Relaxed structures: Mg3ZnSe3Te

In Mg3ZnSe3Te, a fraction x of the Se atoms was replaced by S. Every composition used one cell of 16 atoms with 6 of these sites, and the atoms and the lattice relaxed.

Mg3ZnSe3Te (Pmm2), relaxed in HSE06 (VASP):
{"group": "Pmm2", "cell": {"a": 4.233, "b": 4.262, "c": 11.993}, "sites": [["Mg", "1a", 0, 0, 0.5066], ["Mg", "1d", 0.5, 0.5, 0.2613], ["Mg", "1d", 0.5, 0.5, 0.7505], ["Se", "1b", 0, 0.5, 0.6274], ["Se", "1c", 0.5, 0, 0.383], ["Se", "1c", 0.5, 0, 0.8714], ["Te", "1b", 0, 0.5, 0.1147], ["Zn", "1a", 0, 0, 0.9852]]}

Mg3ZnSe3Te (Pmm2), relaxed in r2SCAN (VASP):
{"group": "Pmm2", "cell": {"a": 4.226, "b": 4.256, "c": 11.966}, "sites": [["Mg", "1a", 0, 0, 0.5067], ["Mg", "1d", 0.5, 0.5, 0.261], ["Mg", "1d", 0.5, 0.5, 0.751], ["Se", "1b", 0, 0.5, 0.6277], ["Se", "1c", 0.5, 0, 0.3828], ["Se", "1c", 0.5, 0, 0.8719], ["Te", "1b", 0, 0.5, 0.1137], ["Zn", "1a", 0, 0, 0.9851]]}

Mg6Zn2Se5STe2 (Fmm2), relaxed in PBEsol (VASP):
{"group": "Fmm2", "cell": {"a": 8.371, "b": 8.453, "c": 23.725}, "sites": [["Mg", "8c", 0, 0.2411, 0.1173], ["Mg", "8c", 0, 0.2475, 0.3749], ["Mg", "8d", 0.2432, 0, 0.9993], ["S", "4a", 0, 0, 0.0584], ["Se", "4a", 0, 0, 0.3123], ["Se", "4a", 0, 0, 0.5594], ["Se", "4a", 0, 0, 0.8142], ["Se", "8b", 0.25, 0.25, 0.4379], ["Te", "8b", 0.25, 0.25, 0.1921], ["Zn", "8d", 0.2473, 0, 0.7565]]}

Mg6Zn2Se5STe2 (Fmm2), relaxed in r2SCAN (VASP):
{"group": "Fmm2", "cell": {"a": 8.402, "b": 8.467, "c": 23.762}, "sites": [["Mg", "8c", 0, 0.2415, 0.1169], ["Mg", "8c", 0, 0.2478, 0.3754], ["Mg", "8d", 0.2433, 0, 0.9992], ["S", "4a", 0, 0, 0.0582], ["Se", "4a", 0, 0, 0.3131], ["Se", "4a", 0, 0, 0.559], ["Se", "4a", 0, 0, 0.8148], ["Se", "8b", 0.25, 0.25, 0.4379], ["Te", "8b", 0.25, 0.25, 0.1915], ["Zn", "8d", 0.2475, 0, 0.7566]]}

Mg3ZnSeS2Te (Pmm2), relaxed in HSE06 (VASP):
{"group": "Pmm2", "cell": {"a": 4.127, "b": 4.175, "c": 11.668}, "sites": [["Mg", "1a", 0, 0, 0.5005], ["Mg", "1d", 0.5, 0.5, 0.2685], ["Mg", "1d", 0.5, 0.5, 0.7573], ["S", "1c", 0.5, 0, 0.3829], ["S", "1c", 0.5, 0, 0.8704], ["Se", "1b", 0, 0.5, 0.6271], ["Te", "1b", 0, 0.5, 0.1144], ["Zn", "1a", 0, 0, 0.9789]]}

Mg3ZnSeS2Te (Pmm2), relaxed in PBEsol (VASP):
{"group": "Pmm2", "cell": {"a": 4.1, "b": 4.165, "c": 11.627}, "sites": [["Mg", "1a", 0, 0, 0.5006], ["Mg", "1d", 0.5, 0.5, 0.2676], ["Mg", "1d", 0.5, 0.5, 0.7592], ["S", "1c", 0.5, 0, 0.382], ["S", "1c", 0.5, 0, 0.8724], ["Se", "1b", 0, 0.5, 0.6277], ["Te", "1b", 0, 0.5, 0.1119], ["Zn", "1a", 0, 0, 0.9786]]}

Mg3ZnSeS2Te (Pmm2), relaxed in r2SCAN (VASP):
{"group": "Pmm2", "cell": {"a": 4.12, "b": 4.171, "c": 11.641}, "sites": [["Mg", "1a", 0, 0, 0.5007], ["Mg", "1d", 0.5, 0.5, 0.2682], ["Mg", "1d", 0.5, 0.5, 0.7579], ["S", "1c", 0.5, 0, 0.3826], ["S", "1c", 0.5, 0, 0.871], ["Se", "1b", 0, 0.5, 0.6273], ["Te", "1b", 0, 0.5, 0.1134], ["Zn", "1a", 0, 0, 0.9788]]}

Mg6Zn2SeS5Te2 (Fmm2), relaxed in PBEsol (VASP):
{"group": "Fmm2", "cell": {"a": 8.16, "b": 8.289, "c": 23.05}, "sites": [["Mg", "8c", 0, 0.2425, 0.997], ["Mg", "8d", 0.2427, 0, 0.873], ["Mg", "8d", 0.2469, 0, 0.6152], ["S", "4a", 0, 0, 0.9361], ["S", "8b", 0.25, 0.25, 0.0571], ["S", "8b", 0.25, 0.25, 0.3156], ["Se", "4a", 0, 0, 0.4362], ["Te", "4a", 0, 0, 0.1931], ["Te", "4a", 0, 0, 0.6952], ["Zn", "8c", 0, 0.2474, 0.2618]]}

Mg6Zn2SeS5Te2 (Fmm2), relaxed in r2SCAN (VASP):
{"group": "Fmm2", "cell": {"a": 8.198, "b": 8.298, "c": 23.095}, "sites": [["Mg", "8c", 0, 0.2428, 0.997], ["Mg", "8d", 0.2429, 0, 0.8735], ["Mg", "8d", 0.2473, 0, 0.615], ["S", "4a", 0, 0, 0.9362], ["S", "8b", 0.25, 0.25, 0.0568], ["S", "8b", 0.25, 0.25, 0.3163], ["Se", "4a", 0, 0, 0.4363], ["Te", "4a", 0, 0, 0.1925], ["Te", "4a", 0, 0, 0.6943], ["Zn", "8c", 0, 0.2476, 0.2617]]}

Mg3ZnS3Te (Pmm2), relaxed in HSE06 (VASP):
{"group": "Pmm2", "cell": {"a": 4.087, "b": 4.135, "c": 11.465}, "sites": [["Mg", "1b", 0, 0.5, 0.2724], ["Mg", "1b", 0, 0.5, 0.7471], ["Mg", "1c", 0.5, 0, 0.511], ["S", "1a", 0, 0, 0.3903], ["S", "1a", 0, 0, 0.8632], ["S", "1d", 0.5, 0.5, 0.6271], ["Te", "1d", 0.5, 0.5, 0.1141], ["Zn", "1c", 0.5, 0, 0.9747]]}

Mg3ZnS3Te (Pmm2), relaxed in PBEsol (VASP):
{"group": "Pmm2", "cell": {"a": 4.062, "b": 4.126, "c": 11.415}, "sites": [["Mg", "1a", 0, 0, 0.5114], ["Mg", "1d", 0.5, 0.5, 0.2716], ["Mg", "1d", 0.5, 0.5, 0.7487], ["S", "1b", 0, 0.5, 0.6277], ["S", "1c", 0.5, 0, 0.3897], ["S", "1c", 0.5, 0, 0.865], ["Te", "1b", 0, 0.5, 0.1116], ["Zn", "1a", 0, 0, 0.9743]]}

Mg3ZnS3Te (Pmm2), relaxed in r2SCAN (VASP):
{"group": "Pmm2", "cell": {"a": 4.081, "b": 4.131, "c": 11.436}, "sites": [["Mg", "1a", 0, 0, 0.5113], ["Mg", "1d", 0.5, 0.5, 0.2721], ["Mg", "1d", 0.5, 0.5, 0.7478], ["S", "1b", 0, 0.5, 0.6275], ["S", "1c", 0.5, 0, 0.3902], ["S", "1c", 0.5, 0, 0.8638], ["Te", "1b", 0, 0.5, 0.113], ["Zn", "1a", 0, 0, 0.9743]]}
